Relaxed structures: MgYAuCu

In MgYAuCu, one Au atom in 8 was replaced by Ni, Pd or Ag. All runs used one cell of 32 atoms, in which the atoms and the lattice relaxed.

MgYAuCu (F-43m), relaxed in PBEsol:
{"group": "F-43m", "cell": {"a": 6.714}, "sites": [["Au", "4c", 0.25, 0.25, 0.25], ["Cu", "4d", 0.25, 0.25, 0.75], ["Mg", "4b", 0, 0, 0.5], ["Y", "4a", 0, 0, 0]]}

MgYAuCu (F-43m), relaxed in HSE06:
{"group": "F-43m", "cell": {"a": 6.807}, "sites": [["Au", "4c", 0.25, 0.25, 0.25], ["Cu", "4d", 0.25, 0.25, 0.75], ["Mg", "4b", 0, 0, 0.5], ["Y", "4a", 0, 0, 0]]}

Ni substituting for Au in MgYAuCu (F-43m), 1 in 8, relaxed in r2SCAN:
{"group": "F-43m", "cell": {"a": 13.48}, "sites": [["Au", "4b", 0, 0, 0.5], ["Au", "24g", 0.0021, 0.25, 0.25], ["Cu", "4c", 0.25, 0.25, 0.25], ["Cu", "4d", 0.25, 0.25, 0.75], ["Cu", "24f", 0, 0, 0.249], ["Mg", "16e", 0.1234, 0.1234, 0.8766], ["Mg", "16e", 0.1258, 0.1258, 0.3742], ["Ni", "4a", 0, 0, 0], ["Y", "16e", 0.1208, 0.1208, 0.1208], ["Y", "16e", 0.1253, 0.1253, 0.6253]]}

Ni substituting for Au in MgYAuCu (F-43m), 1 in 8, relaxed in PBEsol:
{"group": "F-43m", "cell": {"a": 13.371}, "sites": [["Au", "4b", 0, 0, 0.5], ["Au", "24g", 0.0021, 0.25, 0.25], ["Cu", "4c", 0.25, 0.25, 0.25], ["Cu", "4d", 0.25, 0.25, 0.75], ["Cu", "24f", 0, 0, 0.2501], ["Mg", "16e", 0.1234, 0.1234, 0.8766], ["Mg", "16e", 0.1258, 0.1258, 0.3742], ["Ni", "4a", 0, 0, 0], ["Y", "16e", 0.1206, 0.1206, 0.1206], ["Y", "16e", 0.1254, 0.1254, 0.6254]]}

Ni substituting for Au in MgYAuCu (F-43m), 1 in 8, relaxed in HSE06:
{"group": "F-43m", "cell": {"a": 13.557}, "sites": [["Au", "4b", 0, 0, 0.5], ["Au", "24g", 0.0023, 0.25, 0.25], ["Cu", "4c", 0.25, 0.25, 0.25], ["Cu", "4d", 0.25, 0.25, 0.75], ["Cu", "24f", 0, 0, 0.2505], ["Mg", "16e", 0.1236, 0.1236, 0.8764], ["Mg", "16e", 0.1257, 0.1257, 0.3743], ["Ni", "4a", 0, 0, 0], ["Y", "16e", 0.1206, 0.1206, 0.1206], ["Y", "16e", 0.1253, 0.1253, 0.6253]]}

Pd substituting for Au in MgYAuCu (F-43m), 1 in 8, relaxed in r2SCAN:
{"group": "F-43m", "cell": {"a": 13.516}, "sites": [["Au", "4b", 0, 0, 0.5], ["Au", "24g", 0.0009, 0.25, 0.25], ["Cu", "4c", 0.25, 0.25, 0.25], ["Cu", "4d", 0.25, 0.25, 0.75], ["Cu", "24f", 0, 0, 0.2491], ["Mg", "16e", 0.1242, 0.1242, 0.8758], ["Mg", "16e", 0.1252, 0.1252, 0.3748], ["Pd", "4a", 0, 0, 0], ["Y", "16e", 0.1237, 0.1237, 0.1237], ["Y", "16e", 0.1251, 0.1251, 0.6251]]}

Pd substituting for Au in MgYAuCu (F-43m), 1 in 8, relaxed in PBEsol:
{"group": "F-43m", "cell": {"a": 13.407}, "sites": [["Au", "4b", 0, 0, 0.5], ["Au", "24g", 0.0009, 0.25, 0.25], ["Cu", "4c", 0.25, 0.25, 0.25], ["Cu", "4d", 0.25, 0.25, 0.75], ["Cu", "24f", 0, 0, 0.2494], ["Mg", "16e", 0.1241, 0.1241, 0.8759], ["Mg", "16e", 0.1252, 0.1252, 0.3748], ["Pd", "4a", 0, 0, 0], ["Y", "16e", 0.1236, 0.1236, 0.1236], ["Y", "16e", 0.1252, 0.1252, 0.6252]]}

Pd substituting for Au in MgYAuCu (F-43m), 1 in 8, relaxed in HSE06:
{"group": "F-43m", "cell": {"a": 13.592}, "sites": [["Au", "4b", 0, 0, 0.5], ["Au", "24g", 0.0011, 0.25, 0.25], ["Cu", "4c", 0.25, 0.25, 0.25], ["Cu", "4d", 0.25, 0.25, 0.75], ["Cu", "24f", 0, 0, 0.2502], ["Mg", "16e", 0.1243, 0.1243, 0.8757], ["Mg", "16e", 0.1251, 0.1251, 0.3749], ["Pd", "4a", 0, 0, 0], ["Y", "16e", 0.1237, 0.1237, 0.1237], ["Y", "16e", 0.1251, 0.1251, 0.6251]]}

Ag substituting for Au in MgYAuCu (F-43m), 1 in 8, relaxed in r2SCAN:
{"group": "F-43m", "cell": {"a": 13.547}, "sites": [["Ag", "4a", 0, 0, 0], ["Au", "4b", 0, 0, 0.5], ["Au", "24g", 0.0005, 0.25, 0.75], ["Cu", "4c", 0.25, 0.25, 0.25], ["Cu", "4d", 0.25, 0.25, 0.75], ["Cu", "24f", 0, 0, 0.2475], ["Mg", "16e", 0.1246, 0.1246, 0.3754], ["Mg", "16e", 0.1256, 0.1256, 0.8744], ["Y", "16e", 0.1246, 0.1246, 0.6246], ["Y", "16e", 0.1262, 0.1262, 0.1262]]}

Ag substituting for Au in MgYAuCu (F-43m), 1 in 8, relaxed in PBEsol:
{"group": "F-43m", "cell": {"a": 13.436}, "sites": [["Ag", "4a", 0, 0, 0], ["Au", "4b", 0, 0, 0.5], ["Au", "24g", 0.0004, 0.25, 0.75], ["Cu", "4c", 0.25, 0.25, 0.25], ["Cu", "4d", 0.25, 0.25, 0.75], ["Cu", "24f", 0, 0, 0.248], ["Mg", "16e", 0.1247, 0.1247, 0.3753], ["Mg", "16e", 0.1255, 0.1255, 0.8745], ["Y", "16e", 0.1247, 0.1247, 0.6247], ["Y", "16e", 0.1261, 0.1261, 0.1261]]}

Ag substituting for Au in MgYAuCu (F-43m), 1 in 8, relaxed in HSE06:
{"group": "F-43m", "cell": {"a": 13.626}, "sites": [["Ag", "4a", 0, 0, 0], ["Au", "4b", 0, 0, 0.5], ["Au", "24g", 0.0005, 0.25, 0.75], ["Cu", "4c", 0.25, 0.25, 0.25], ["Cu", "4d", 0.25, 0.25, 0.75], ["Cu", "24f", 0, 0, 0.2481], ["Mg", "16e", 0.1245, 0.1245, 0.3755], ["Mg", "16e", 0.1258, 0.1258, 0.8742], ["Y", "16e", 0.1246, 0.1246, 0.6246], ["Y", "16e", 0.1265, 0.1265, 0.1265]]}
